Relaxed structures: AgNiAl

In AgNiAl, one Ni atom in 9 was replaced by Co or Zn. All runs used one cell of 27 atoms, in which the atoms and the lattice relaxed.

AgNiAl (I4mm), relaxed in PBE (VASP):
{"group": "I4mm", "cell": {"a": 3.002, "c": 9.443}, "sites": [["Ag", "2a", 0, 0, 0.6666], ["Al", "2a", 0, 0, 0.3547], ["Ni", "2a", 0, 0, 0.9787]]}

Co substituting for Ni in AgNiAl (I4mm), 1 in 9, spin-polarized, relaxed in PBE (VASP):
{"group": "I4mm", "cell": {"a": 8.967, "c": 9.515}, "sites": [["Ag", "2a", 0, 0, 0.3336], ["Ag", "8c", 0.1671, 0.1671, 0.8332], ["Ag", "8d", 0, 0.333, 0.3338], ["Al", "2a", 0, 0, 0.6476], ["Al", "8c", 0.1661, 0.1661, 0.1447], ["Al", "8d", 0, 0.3333, 0.6457], ["Co", "2a", 0, 0, 0.0216], ["Ni", "8c", 0.1663, 0.1663, 0.5215], ["Ni", "8d", 0, 0.3336, 0.0204]]}

Zn substituting for Ni in AgNiAl (I4mm), 1 in 9, relaxed in PBE (VASP):
{"group": "I4mm", "cell": {"a": 9.097, "c": 9.378}, "sites": [["Ag", "2a", 0, 0, 0.3347], ["Ag", "8c", 0.168, 0.168, 0.8311], ["Ag", "8d", 0, 0.3368, 0.3354], ["Al", "2a", 0, 0, 0.6395], ["Al", "8c", 0.1706, 0.1706, 0.154], ["Al", "8d", 0, 0.335, 0.641], ["Ni", "8c", 0.1676, 0.1676, 0.5208], ["Ni", "8d", 0, 0.3257, 0.0246], ["Zn", "2a", 0, 0, 0.9982]]}
